Monoclinic BeCdHgSe3 from first principles

This crystal was derived from BeCdHgTe3 (Cm; itself made from CdTe by substitution) by replacing Te by Se.

Structure relaxed by r2SCAN in our DFT code. Also run on that structure: the hybrid HSE06 (our DFT code). Relaxed separately: PBEsol (our DFT code).

Computing times, on virtual CPUs of a shared AMD EPYC server
Method | k-points | One run
r2SCAN (our DFT code) | 6×6×5 | 69 s on 1 CPU
r2SCAN (VASP) | 6×6×5 | not given
PBEsol (our DFT code) | 6×6×5 | 54 s on 1 CPU
rSCAN (VASP) | 6×6×5 | not given
TM (VASP) | 6×6×5 | not given
HSE06 (our DFT code) | 4×4×3 | 83 s on 1 CPU
HISS (our DFT code) | 4×4×3 | 88 s on 1 CPU
One run is the wall time to compute the 6-atom cell from scratch, at fixed geometry with those k-points, plus any analysis of its bands, orbitals and charges, which differs between methods.

Spin-orbit coupling is left out of the properties listed below, though the crystal holds Hg. For the thermal conductivity, force constants were fitted to randomly displaced supercells, with k-meshes of their own, for the phonons' Boltzmann equation with three-phonon, four-phonon and isotope scattering. The crystal is perfect, ordered and at its 0 K volume, and conduction and scattering by electrons are left out. With r2SCAN or PBEsol, half of about 90 measured crystals came within a fifth and nine in ten within a factor of 2, not counting the softest and most anharmonic, for which no value is given. Heat that tunnels between modes is added, by Wigner's formula. A random alloy can conduct several times less than an ordered one, and tens of times less if its masses differ widely. A learned potential lacks long-range dipole forces, and is typically 10 to 25% from DFT.

The crystal is monoclinic (Cm). Its primitive cell in extended XYZ format, in Å:
6
Lattice="6.8185 -2.0246 -0.069 6.8185 2.0246 -0.069 -2.5328 0 5.3565" pbc="T T T"
Be 3.71 0 1.706
Cd 11.024 0 5.176
Se 5.901 0 1.348
Se 10.046 0 2.716
Se 0.031 0 5.166
Hg 7.52 0 3.492

Property | r2SCAN | HSE06 | PBEsol
Band gap (eV) | 0.97 | 1.44 | 0.53
Formation energy (eV/atom) | −0.608 | n/a | −0.485
Volume per atom (Å³) | 24.53 | n/a | 23.94
Mean lattice thermal conductivity at 300 K (W/(m K)) | 1.76 | n/a | 2.26

In r2SCAN the gap is direct; the valence edge is mainly Se p. The hybrid HISS in our DFT code disagrees on the band gap, giving 1.80 eV.

At 0 K, r2SCAN finds no imaginary vibration at the zone centre.